Computed properties of Ti3Nb3Pt2 (Pmm2)

This crystal was derived from Ta3Nb3Pt2 (Pmm2) by replacing Ta by Ti.

How was it computed?
Our DFT code relaxed the cell in r2SCAN, with our DFT code's soft PAW datasets, plane waves to 500 eV, Gaussian smearing of 0.1 eV. That geometry also served for AM05 (VASP). A copy was also relaxed with PBEsol (our DFT code) and the machine-learned potential PET-OMat-S.

Computing times, on virtual CPUs of a shared AMD EPYC server
Method | k-points | One run
r2SCAN (our DFT code) | 8×8×8 | 2.2 min on 1 CPU
PBEsol (our DFT code) | 8×8×8 | 76 s on 1 CPU
AM05 (VASP) | 8×8×8 | not given
r2SCAN+SOC (our DFT code) | 8×8×8 | 2.4 min on 2 CPUs
PET-OMat-S | n/a | under 1 s on 1 CPU
One run is the wall time to compute the 8-atom cell from scratch, at fixed geometry with those k-points, plus any analysis of its bands, orbitals and charges, which differs between methods.

The density of states is a broadened average over interpolated bands, and can be 20% or more from the value at the Fermi level itself.

Where are the atoms?
data_Ti3Nb3Pt2
_symmetry_space_group_name_H-M 'Pmm2'
_symmetry_Int_Tables_number 25
_cell_length_a 5.103
_cell_length_b 5.112
_cell_length_c 5.083
_cell_angle_alpha 90
_cell_angle_beta 90
_cell_angle_gamma 90
loop_
_atom_site_label
_atom_site_fract_x
_atom_site_fract_y
_atom_site_fract_z
Nb1 0 0 0.502
Nb2 0.5 0.2504 0.2482
Ti1 0 0 0.001
Ti2 0.2498 0.5 0.7543
Pt1 0.5 0 0.7532
Pt2 0 0.5 0.2508

What does the calculation predict?
Property | r2SCAN | PBEsol | PET-OMat-S | AM05
Formation energy (eV/atom) | −0.625 | −0.592 | −0.547 | n/a
Volume per atom (Å³) | 16.58 | 16.20 | 16.83 | n/a
Bulk modulus (GPa) | 196 | 202 | 176 | n/a
Density of states at E_F (states/eV per atom) | 0.62 | 0.69 | n/a | 0.71
Shear modulus (GPa) | 97 | 98 | 78 | n/a
Debye temperature from elasticity (K) | 403 | 402 | 362 | n/a
Highest phonon at Γ (cm⁻¹) | n/a | 337 | 318 | n/a

It has no band gap in r2SCAN, and the states at the Fermi level are mainly Ti d and Nb d.

What is known of its stability?
At 0 K, PBEsol finds no imaginary vibration at the zone centre.